Relaxed structures: Be3Ti

One point defect at a time was put into Be3Ti: Be vacancy (site 2 of 3); Ti vacancy (16-fold site). The perfect cell has 36 atoms. Its lattice was held, and the atoms relaxed.

Be3Ti (C2/m), spin-polarized, relaxed in PBEsol:
{"group": "C2/m", "cell": {"a": 7.697, "b": 4.444, "c": 7.487, "beta": 110.04}, "sites": [["Be", "2d", 0, 0.5, 0.5], ["Be", "4i", 0.0825, 0.5, 0.2437], ["Be", "4i", 0.166, 0.5, 0.9978], ["Be", "8j", 0.1694, 0.2481, 0.7563], ["Ti", "2a", 0, 0, 0], ["Ti", "4i", 0.1426, 0, 0.4278]]}

A neutral Be vacancy (site 2 of 3) in Be3Ti (C2/m), 36-atom cell, spin-polarized, relaxed in PBEsol:
35
Lattice="-2.222 -1.2828 -7.0335 0 7.6971 0 6.6659 3.8485 0" pbc="T T T"
Be 2.101 1.354 -7.023
Ti -0.115 2.63 -7.029
Be 4.445 4.991 -7.023
Be 0.12 5.201 -7.014
Ti 4.442 10.131 -7.029
Be 4.446 6.41 -5.354
Be 3.331 8.343 -5.354
Be -1.108 0.622 -5.315
Be 1.098 0.641 -5.315
Be 2.207 2.578 -5.315
Be -1.105 4.494 -5.344
Be 1.125 4.495 -5.307
Be 3.326 4.479 -5.315
Be 0.011 6.424 -5.307
Ti -0.013 2.562 -4.045
Ti 2.246 6.428 -4.044
Ti 4.434 10.254 -4.045
Be 2.212 1.289 -3.513
Be 0.009 5.137 -3.48
Be 4.444 5.12 -3.513
Ti 2.204 3.86 -2.997
Ti 0.001 7.676 -2.997
Ti 4.463 7.708 -3.035
Be 1.095 1.919 -1.724
Be 3.337 1.935 -1.724
Be -0.003 3.829 -1.672
Be 4.432 3.838 -1.724
Be 1.13 5.784 -1.671
Be 3.332 5.792 -1.721
Be 5.566 5.771 -1.724
Be 2.238 7.687 -1.721
Be 5.537 9.628 -1.672
Be 4.443 5.132 -0.017
Ti 4.56 7.764 -0.004
Be 2.222 8.979 -0.017

A neutral Ti vacancy (16-fold site) in Be3Ti (C2/m), 36-atom cell, spin-polarized, relaxed in PBEsol:
35
Lattice="-2.222 -1.2828 -7.0335 0 7.6971 0 6.6659 3.8485 0" pbc="T T T"
Ti 0.001 2.551 -6.969
Ti 2.21 6.423 -6.969
Be -1.116 0.639 -5.377
Be 1.119 0.646 -5.393
Be -0.005 6.411 -5.377
Be 2.248 2.576 -5.294
Be -1.106 4.46 -5.292
Be 1.102 4.463 -5.3
Be 3.309 4.509 -5.292
Be 4.416 6.42 -5.3
Be 3.355 8.356 -5.294
Ti 0 2.409 -3.979
Ti 4.565 2.635 -3.989
Ti 2.087 6.493 -3.979
Be 2.306 1.331 -3.514
Be -0.002 5.04 -3.516
Be 4.363 5.176 -3.516
Ti 2.224 3.845 -3.003
Ti 4.442 7.7 -3.003
Be 1.127 1.936 -1.705
Be 3.373 1.947 -1.718
Be -0.004 3.813 -1.73
Be 4.44 3.865 -1.72
Be 1.108 5.746 -1.717
Be 3.3 5.787 -1.73
Be 5.531 5.784 -1.717
Be 2.24 7.705 -1.705
Be 5.568 9.61 -1.72
Ti 0.012 0.007 -0.082
Be 2.226 1.285 -0.034
Be 4.5 2.598 -0.014
Be 0.002 5.125 -0.02
Be 4.439 5.136 -0.02
Be 2.204 6.382 -0.012
Be 6.629 6.415 -0.012
